Relaxed structures: AgCuAl

Hydrostatic pressure was applied to AgCuAl. The atoms and the lattice relaxed at each pressure.

AgCuAl (Imm2), at 1.5 GPa, relaxed in PBEsol (VASP):
{"group": "Imm2", "cell": {"a": 3.011, "b": 3.225, "c": 8.632}, "sites": [["Ag", "2a", 0, 0, 0.3329], ["Al", "2a", 0, 0, 0.0115], ["Cu", "2a", 0, 0, 0.6556]]}

AgCuAl (Imm2), at 3 GPa, relaxed in PBEsol (VASP):
{"group": "Imm2", "cell": {"a": 3.0, "b": 3.213, "c": 8.604}, "sites": [["Ag", "2a", 0, 0, 0.333], ["Al", "2a", 0, 0, 0.0114], ["Cu", "2a", 0, 0, 0.6557]]}

AgCuAl (Imm2), at 6 GPa, relaxed in PBEsol (VASP):
{"group": "Imm2", "cell": {"a": 2.981, "b": 3.191, "c": 8.547}, "sites": [["Ag", "2a", 0, 0, 0.333], ["Al", "2a", 0, 0, 0.0112], ["Cu", "2a", 0, 0, 0.6558]]}
